Relaxed structures: SrAl2SiSn

In SrAl2SiSn, every Sr atom was replaced by Ca, Ba or La. Each began in the structure of SrAl2SiSn, and the atoms and the lattice relaxed within its symmetry.

SrAl2SiSn (P3m1), relaxed in PBEsol (our DFT code):
{"group": "P3m1", "cell": {"a": 4.332, "c": 7.587}, "sites": [["Al", "1a", 0, 0, 0.5906], ["Al", "1c", "2/3", "1/3", 0.3448], ["Si", "1a", 0, 0, 0.2547], ["Sn", "1c", "2/3", "1/3", 0.7176], ["Sr", "1b", "1/3", "2/3", 0.9993]]}

SrAl2SiSn (P3m1), relaxed in N12 (VASP):
{"group": "P3m1", "cell": {"a": 4.274, "c": 7.552}, "sites": [["Al", "1a", 0, 0, 0.5858], ["Al", "1c", "2/3", "1/3", 0.3431], ["Si", "1a", 0, 0, 0.2548], ["Sn", "1c", "2/3", "1/3", 0.7175], ["Sr", "1b", "1/3", "2/3", 0.0059]]}

SrAl2SiSn (P3m1), relaxed in LDA (VASP):
{"group": "P3m1", "cell": {"a": 4.306, "c": 7.487}, "sites": [["Al", "1a", 0, 0, 0.5931], ["Al", "1c", "2/3", "1/3", 0.3434], ["Si", "1a", 0, 0, 0.2538], ["Sn", "1c", "2/3", "1/3", 0.7187], ["Sr", "1b", "1/3", "2/3", 0.998]]}

SrAl2SiSn (P3m1), relaxed in r2SCAN+SOC (our DFT code):
{"group": "P3m1", "cell": {"a": 4.351, "c": 7.697}, "sites": [["Al", "1a", 0, 0, 0.5904], ["Al", "1c", "2/3", "1/3", 0.3472], ["Si", "1a", 0, 0, 0.2584], ["Sn", "1c", "2/3", "1/3", 0.7138], ["Sr", "1b", "1/3", "2/3", 0.9972]]}

SrAl2SiSn (P3m1), relaxed in HSE06 (our DFT code):
{"group": "P3m1", "cell": {"a": 4.352, "c": 7.691}, "sites": [["Al", "1a", 0, 0, 0.5915], ["Al", "1c", "2/3", "1/3", 0.3461], ["Si", "1a", 0, 0, 0.2584], ["Sn", "1c", "2/3", "1/3", 0.7135], ["Sr", "1b", "1/3", "2/3", 0.9974]]}

CaAl2SiSn (P3m1), relaxed in PBEsol (our DFT code):
{"group": "P3m1", "cell": {"a": 4.281, "c": 7.246}, "sites": [["Al", "1a", 0, 0, 0.5935], ["Al", "1c", "2/3", "1/3", 0.3398], ["Ca", "1b", "1/3", "2/3", 0], ["Si", "1a", 0, 0, 0.242], ["Sn", "1c", "2/3", "1/3", 0.7316]]}

CaAl2SiSn (P3m1), relaxed in N12 (VASP):
{"group": "P3m1", "cell": {"a": 4.233, "c": 7.141}, "sites": [["Al", "1a", 0, 0, 0.5905], ["Al", "1c", "2/3", "1/3", 0.3358], ["Ca", "1b", "1/3", "2/3", 0.0066], ["Si", "1a", 0, 0, 0.2404], ["Sn", "1c", "2/3", "1/3", 0.7337]]}

CaAl2SiSn (P3m1), relaxed in LDA (VASP):
{"group": "P3m1", "cell": {"a": 4.253, "c": 7.142}, "sites": [["Al", "1a", 0, 0, 0.596], ["Al", "1c", "2/3", "1/3", 0.3384], ["Ca", "1b", "1/3", "2/3", 0.9987], ["Si", "1a", 0, 0, 0.2406], ["Sn", "1c", "2/3", "1/3", 0.7334]]}

CaAl2SiSn (P3m1), relaxed in r2SCAN+SOC (our DFT code):
{"group": "P3m1", "cell": {"a": 4.293, "c": 7.374}, "sites": [["Al", "1a", 0, 0, 0.5923], ["Al", "1c", "2/3", "1/3", 0.3429], ["Ca", "1b", "1/3", "2/3", 0.9981], ["Si", "1a", 0, 0, 0.2468], ["Sn", "1c", "2/3", "1/3", 0.7268]]}

CaAl2SiSn (P3m1), relaxed in HSE06 (our DFT code):
{"group": "P3m1", "cell": {"a": 4.296, "c": 7.378}, "sites": [["Al", "1a", 0, 0, 0.593], ["Al", "1c", "2/3", "1/3", 0.342], ["Ca", "1b", "1/3", "2/3", 0.9986], ["Si", "1a", 0, 0, 0.2472], ["Sn", "1c", "2/3", "1/3", 0.7262]]}

BaAl2SiSn (P3m1), relaxed in PBEsol (our DFT code):
{"group": "P3m1", "cell": {"a": 4.378, "c": 7.914}, "sites": [["Al", "1a", 0, 0, 0.5879], ["Al", "1c", "2/3", "1/3", 0.3486], ["Ba", "1b", "1/3", "2/3", 0.9996], ["Si", "1a", 0, 0, 0.2649], ["Sn", "1c", "2/3", "1/3", 0.706]]}

BaAl2SiSn (P3m1), relaxed in N12 (VASP):
{"group": "P3m1", "cell": {"a": 4.318, "c": 7.925}, "sites": [["Al", "1a", 0, 0, 0.5822], ["Al", "1c", "2/3", "1/3", 0.3478], ["Ba", "1b", "1/3", "2/3", 0.0066], ["Si", "1a", 0, 0, 0.266], ["Sn", "1c", "2/3", "1/3", 0.7044]]}

BaAl2SiSn (P3m1), relaxed in LDA (VASP):
{"group": "P3m1", "cell": {"a": 4.352, "c": 7.828}, "sites": [["Al", "1a", 0, 0, 0.5901], ["Al", "1c", "2/3", "1/3", 0.3475], ["Ba", "1b", "1/3", "2/3", 0.9984], ["Si", "1a", 0, 0, 0.2644], ["Sn", "1c", "2/3", "1/3", 0.7065]]}

BaAl2SiSn (P3m1), relaxed in r2SCAN+SOC (our DFT code):
{"group": "P3m1", "cell": {"a": 4.408, "c": 8.031}, "sites": [["Al", "1a", 0, 0, 0.588], ["Al", "1c", "2/3", "1/3", 0.351], ["Ba", "1b", "1/3", "2/3", 0.9971], ["Si", "1a", 0, 0, 0.2688], ["Sn", "1c", "2/3", "1/3", 0.702]]}

BaAl2SiSn (P3m1), relaxed in HSE06 (our DFT code):
{"group": "P3m1", "cell": {"a": 4.41, "c": 8.003}, "sites": [["Al", "1a", 0, 0, 0.5893], ["Al", "1c", "2/3", "1/3", 0.3499], ["Ba", "1b", "1/3", "2/3", 0.9973], ["Si", "1a", 0, 0, 0.2681], ["Sn", "1c", "2/3", "1/3", 0.7024]]}

LaAl2SiSn (P3m1), relaxed in PBEsol (our DFT code):
{"group": "P3m1", "cell": {"a": 4.412, "c": 7.065}, "sites": [["Al", "1a", 0, 0, 0.6049], ["Al", "1c", "2/3", "1/3", 0.3254], ["La", "1b", "1/3", "2/3", 0.0028], ["Si", "1a", 0, 0, 0.2529], ["Sn", "1c", "2/3", "1/3", 0.721]]}

LaAl2SiSn (P3m1), relaxed in N12 (VASP):
{"group": "P3m1", "cell": {"a": 4.348, "c": 7.039}, "sites": [["Al", "1a", 0, 0, 0.6041], ["Al", "1c", "2/3", "1/3", 0.3245], ["La", "1b", "1/3", "2/3", 0.0042], ["Si", "1a", 0, 0, 0.2542], ["Sn", "1c", "2/3", "1/3", 0.72]]}

LaAl2SiSn (P3m1), relaxed in LDA (VASP):
{"group": "P3m1", "cell": {"a": 4.383, "c": 7.017}, "sites": [["Al", "1a", 0, 0, 0.6061], ["Al", "1c", "2/3", "1/3", 0.3249], ["La", "1b", "1/3", "2/3", 0.0021], ["Si", "1a", 0, 0, 0.2531], ["Sn", "1c", "2/3", "1/3", 0.7208]]}

LaAl2SiSn (P3m1), relaxed in r2SCAN+SOC (our DFT code):
{"group": "P3m1", "cell": {"a": 4.428, "c": 7.204}, "sites": [["Al", "1a", 0, 0, 0.6015], ["Al", "1c", "2/3", "1/3", 0.329], ["La", "1b", "1/3", "2/3", 0.003], ["Si", "1a", 0, 0, 0.2569], ["Sn", "1c", "2/3", "1/3", 0.7165]]}

LaAl2SiSn (P3m1), relaxed in HSE06 (our DFT code):
{"group": "P3m1", "cell": {"a": 4.423, "c": 7.165}, "sites": [["Al", "1a", 0, 0, 0.6041], ["Al", "1c", "2/3", "1/3", 0.3266], ["La", "1b", "1/3", "2/3", 0.0029], ["Si", "1a", 0, 0, 0.2563], ["Sn", "1c", "2/3", "1/3", 0.7172]]}

CaAl2SiSn (P3m1), held on the lattice of SrAl2SiSn, relaxed in r2SCAN (our DFT code):
{"group": "P3m1", "cell": {"a": 4.352, "c": 7.698}, "sites": [["Al", "1a", 0, 0, 0.5896], ["Al", "1c", "2/3", "1/3", 0.3453], ["Ca", "1b", "1/3", "2/3", 0.9994], ["Si", "1a", 0, 0, 0.2523], ["Sn", "1c", "2/3", "1/3", 0.7203]]}

CaAl2SiSn (P3m1), held on the lattice of SrAl2SiSn, relaxed in PBEsol (our DFT code):
{"group": "P3m1", "cell": {"a": 4.332, "c": 7.587}, "sites": [["Al", "1a", 0, 0, 0.5889], ["Al", "1c", "2/3", "1/3", 0.3432], ["Ca", "1b", "1/3", "2/3", 0.002], ["Si", "1a", 0, 0, 0.2483], ["Sn", "1c", "2/3", "1/3", 0.7245]]}

CaAl2SiSn (P3m1), held on the lattice of SrAl2SiSn, relaxed in N12 (VASP):
{"group": "P3m1", "cell": {"a": 4.274, "c": 7.55}, "sites": [["Al", "1a", 0, 0, 0.5828], ["Al", "1c", "2/3", "1/3", 0.3409], ["Ca", "1b", "1/3", "2/3", 0.0121], ["Si", "1a", 0, 0, 0.247], ["Sn", "1c", "2/3", "1/3", 0.7242]]}

CaAl2SiSn (P3m1), held on the lattice of SrAl2SiSn, relaxed in LDA (VASP):
{"group": "P3m1", "cell": {"a": 4.306, "c": 7.488}, "sites": [["Al", "1a", 0, 0, 0.5917], ["Al", "1c", "2/3", "1/3", 0.3418], ["Ca", "1b", "1/3", "2/3", 0.0001], ["Si", "1a", 0, 0, 0.2472], ["Sn", "1c", "2/3", "1/3", 0.7262]]}

CaAl2SiSn (P3m1), held on the lattice of SrAl2SiSn, relaxed in r2SCAN+SOC (our DFT code):
{"group": "P3m1", "cell": {"a": 4.351, "c": 7.696}, "sites": [["Al", "1a", 0, 0, 0.5897], ["Al", "1c", "2/3", "1/3", 0.3452], ["Ca", "1b", "1/3", "2/3", 0.9992], ["Si", "1a", 0, 0, 0.2524], ["Sn", "1c", "2/3", "1/3", 0.7204]]}

CaAl2SiSn (P3m1), held on the lattice of SrAl2SiSn, relaxed in HSE06 (our DFT code):
{"group": "P3m1", "cell": {"a": 4.352, "c": 7.69}, "sites": [["Al", "1a", 0, 0, 0.5909], ["Al", "1c", "2/3", "1/3", 0.3441], ["Ca", "1b", "1/3", "2/3", 0.9993], ["Si", "1a", 0, 0, 0.2529], ["Sn", "1c", "2/3", "1/3", 0.7198]]}
